Cs2TaBr6 (Fm-3m)

Cs2TaBr6 was derived from K2TaCl6 (Fm-3m) by replacing Cl by Br, then replacing K by Cs.

Structure relaxed by r2SCAN in the program VASP. Relaxed separately: PBEsol (Quantum ESPRESSO) and the machine-learned potential SevenNet-l3i5.

Computing times, on virtual CPUs of a shared Intel Xeon server
Method | k-points | One run
r2SCAN (VASP) | 5×5×5 | not given
r2SCAN (GPAW) | 5×5×5 | 6.2 min on 4 CPUs
PBEsol (Quantum ESPRESSO) | 5×5×5 | not given
LAK (VASP) | 5×5×5 | not given
SevenNet-l3i5 | n/a | under 1 s on 1 CPU
One run is the wall time to compute the 9-atom cell from scratch, at fixed geometry with those k-points, plus any analysis of its bands, orbitals and charges, which differs between methods.

The formation energy's elemental references include the Br2 molecule. The density of states is a broadened average over interpolated bands, and can be 20% or more from the value at the Fermi level itself.

Method | Formation energy (eV/atom) | Volume per atom (Å³) | Bulk modulus (GPa) | Density of states at E_F (states/eV per atom)
r2SCAN | −1.659 | 35.46 | n/a | 1.17
PBEsol | −1.502 | 33.43 | n/a | 1.01
SevenNet-l3i5 | −1.463 | 38.56 | 9 | n/a

It has no band gap in r2SCAN, and the states at the Fermi level are mainly Ta d. Local-orbital LDA in the program SIESTA disagrees on the volume per atom, giving 30.27 Å³.

At 0 K, SevenNet-l3i5 finds no imaginary vibration in a supercell of 72 atoms.

The crystal is cubic (Fm-3m). Its primitive cell in extended XYZ format, in Å:
9
Lattice="-3.8352 -3.8352 5.4239 0 -7.6705 0 3.8352 -3.8352 5.4239" pbc="T T T"
Br 0 -7.67 8.276
Br -2.017 -9.687 5.424
Br 2.017 -9.687 5.424
Br 0 -7.67 2.571
Br -2.017 -5.654 5.424
Br 2.017 -5.654 5.424
Cs 0 -11.506 8.136
Cs 0 -3.835 2.712
Ta 0 0 0